Relaxed structures: WAsBr

Hydrostatic pressure was applied to WAsBr. The atoms and the lattice relaxed at each pressure.

WAsBr (P-6m2), at 1.5 GPa, relaxed in PBE+D3(BJ) (GPAW):
{"group": "P-6m2", "cell": {"a": 3.11, "c": 13.414}, "sites": [["As", "2g", 0, 0, 0.1397], ["Br", "2i", "2/3", "1/3", 0.3548], ["W", "1b", 0, 0, 0.5], ["W", "1e", "2/3", "1/3", 0]]}

WAsBr (P-6m2), at 3 GPa, relaxed in PBE+D3(BJ) (GPAW):
{"group": "P-6m2", "cell": {"a": 3.097, "c": 13.254}, "sites": [["As", "2g", 0, 0, 0.1413], ["Br", "2i", "2/3", "1/3", 0.3533], ["W", "1b", 0, 0, 0.5], ["W", "1e", "2/3", "1/3", 0]]}

WAsBr (P-6m2), at 6 GPa, relaxed in PBE+D3(BJ) (GPAW):
{"group": "P-6m2", "cell": {"a": 3.075, "c": 13.016}, "sites": [["As", "2g", 0, 0, 0.1435], ["Br", "2i", "2/3", "1/3", 0.351], ["W", "1b", 0, 0, 0.5], ["W", "1e", "2/3", "1/3", 0]]}
